Crystal record: Ga3Se2S (Cm)

This crystal was derived from In3Se2S (Cm; itself made from InSe by substitution) by replacing In by Ga.

How was it computed?
Structure relaxed by PBE+D3(BJ) in the program VASP. Also run on that structure: the hybrid HSE06@PBE (GPAW). Relaxed separately: the machine-learned potential PET-OMAD-S+D3(BJ).

Computing times, on virtual CPUs of a shared server
Method | k-points | One run
PBE+D3(BJ) (VASP) | 7×7×7 | not given
r2SCAN+rVV10 (VASP) | 7×7×7 | not given
HSE06@PBE (GPAW) | 4×4×4 | 22 min on 4 CPUs
PET-OMAD-S+D3(BJ) | n/a | under 1 s on 1 CPU
One run is the wall time to compute the 12-atom cell from scratch, at fixed geometry with those k-points, plus any analysis of its bands, orbitals and charges, which differs between methods.

The formation energy's elemental references include the S8 molecule.

Where are the atoms?
{"space_group": "Cm (No. 8)", "abc_angstrom": [15.852, 3.713, 11.675], "angles": [90, 125.08, 90], "sites": [["S", "2a", 0.9075, 0, 0.271], ["S", "2a", 0.8309, 0, 0.5445], ["Se", "2a", 0.1784, 0, 0.2128], ["Se", "2a", 0.561, 0, 0.6027], ["Se", "2a", 0.505, 0, 0.8717], ["Se", "2a", 0.2352, 0, 0.943], ["Ga", "2a", 0.8599, 0, 0.0401], ["Ga", "2a", 0.9973, 0, 0.0045], ["Ga", "2a", 0.5205, 0, 0.3645], ["Ga", "2a", 0.6631, 0, 0.3386], ["Ga", "2a", 0.1862, 0, 0.6998], ["Ga", "2a", 0.3242, 0, 0.6646]]}

What is known of its stability?
At 0 K, PET-OMAD-S+D3(BJ) finds no imaginary vibration in a supercell of 24 atoms.

What does the calculation predict?
Property | PBE+D3(BJ) | HSE06@PBE | PET-OMAD-S+D3(BJ)
Band gap (eV) | 1.04 | 1.81 | n/a
Formation energy (eV/atom) | −0.608 | n/a | −0.585
Volume per atom (Å³) | 23.43 | n/a | 21.98
Bulk modulus (GPa) | n/a | n/a | 39

In PBE+D3(BJ) the gap is direct; the valence edge is mainly Se p and S p.